Relaxed structures: YRhInGa4

One point defect at a time was put into YRhInGa4: Y vacancy; In-on-Rh antisite. The perfect cell has 28 atoms. Its lattice was held, and the atoms relaxed.

YRhInGa4 (P4/mmm), relaxed in PBEsol:
{"group": "P4/mmm", "cell": {"a": 4.363, "c": 6.798}, "sites": [["Ga", "4i", 0, 0.5, 0.3076], ["In", "1c", 0.5, 0.5, 0], ["Rh", "1b", 0, 0, 0.5], ["Y", "1a", 0, 0, 0]]}

YRhInGa4 (P4/mmm), relaxed in r2SCAN+SOC:
{"group": "P4/mmm", "cell": {"a": 4.396, "c": 6.833}, "sites": [["Ga", "4i", 0, 0.5, 0.3091], ["In", "1c", 0.5, 0.5, 0], ["Rh", "1b", 0, 0, 0.5], ["Y", "1a", 0, 0, 0]]}

A neutral Y vacancy in YRhInGa4 (P4/mmm), 28-atom cell, relaxed in r2SCAN:
{"group": "I4/mmm", "cell": {"a": 8.792, "c": 13.669}, "sites": [["Ga", "16n", 0, 0.2396, 0.1544], ["Ga", "16n", 0, 0.2553, 0.3476], ["In", "8h", 0.2317, 0.2317, 0], ["Rh", "4d", 0, 0.5, 0.25], ["Rh", "4e", 0, 0, 0.2611], ["Y", "2b", 0, 0, 0.5], ["Y", "4c", 0, 0.5, 0]]}

A neutral Y vacancy in YRhInGa4 (P4/mmm), 28-atom cell, relaxed in PBEsol:
{"group": "I4/mmm", "cell": {"a": 8.726, "c": 13.597}, "sites": [["Ga", "16n", 0, 0.2407, 0.1539], ["Ga", "16n", 0, 0.2546, 0.3488], ["In", "8h", 0.2334, 0.2334, 0], ["Rh", "4d", 0, 0.5, 0.25], ["Rh", "4e", 0, 0, 0.2601], ["Y", "2b", 0, 0, 0.5], ["Y", "4c", 0, 0.5, 0]]}

A neutral Y vacancy in YRhInGa4 (P4/mmm), 28-atom cell, relaxed in r2SCAN+SOC:
{"group": "I4/mmm", "cell": {"a": 8.792, "c": 13.666}, "sites": [["Ga", "16n", 0, 0.2396, 0.1544], ["Ga", "16n", 0, 0.2553, 0.3476], ["In", "8h", 0.2318, 0.2318, 0], ["Rh", "4d", 0, 0.5, 0.25], ["Rh", "4e", 0, 0, 0.2611], ["Y", "2b", 0, 0, 0.5], ["Y", "4c", 0, 0.5, 0]]}

A neutral In-on-Rh antisite in YRhInGa4 (P4/mmm), 28-atom cell, relaxed in r2SCAN:
{"group": "I4/mmm", "cell": {"a": 8.792, "c": 13.669}, "sites": [["Ga", "16n", 0, 0.2477, 0.4031], ["Ga", "16n", 0, 0.2656, 0.101], ["In", "2a", 0, 0, 0], ["In", "8f", 0.25, 0.25, 0.25], ["Rh", "2b", 0, 0, 0.5], ["Rh", "4c", 0, 0.5, 0], ["Y", "4d", 0, 0.5, 0.25], ["Y", "4e", 0, 0, 0.246]]}

A neutral In-on-Rh antisite in YRhInGa4 (P4/mmm), 28-atom cell, relaxed in PBEsol:
{"group": "I4/mmm", "cell": {"a": 8.726, "c": 13.597}, "sites": [["Ga", "16n", 0, 0.2478, 0.4024], ["Ga", "16n", 0, 0.2649, 0.1018], ["In", "2a", 0, 0, 0], ["In", "8f", 0.25, 0.25, 0.25], ["Rh", "2b", 0, 0, 0.5], ["Rh", "4c", 0, 0.5, 0], ["Y", "4d", 0, 0.5, 0.25], ["Y", "4e", 0, 0, 0.2463]]}

A neutral In-on-Rh antisite in YRhInGa4 (P4/mmm), 28-atom cell, relaxed in r2SCAN+SOC:
{"group": "I4/mmm", "cell": {"a": 8.792, "c": 13.666}, "sites": [["Ga", "16n", 0, 0.2476, 0.4031], ["Ga", "16n", 0, 0.2655, 0.101], ["In", "2a", 0, 0, 0], ["In", "8f", 0.25, 0.25, 0.25], ["Rh", "2b", 0, 0, 0.5], ["Rh", "4c", 0, 0.5, 0], ["Y", "4d", 0, 0.5, 0.25], ["Y", "4e", 0, 0, 0.246]]}
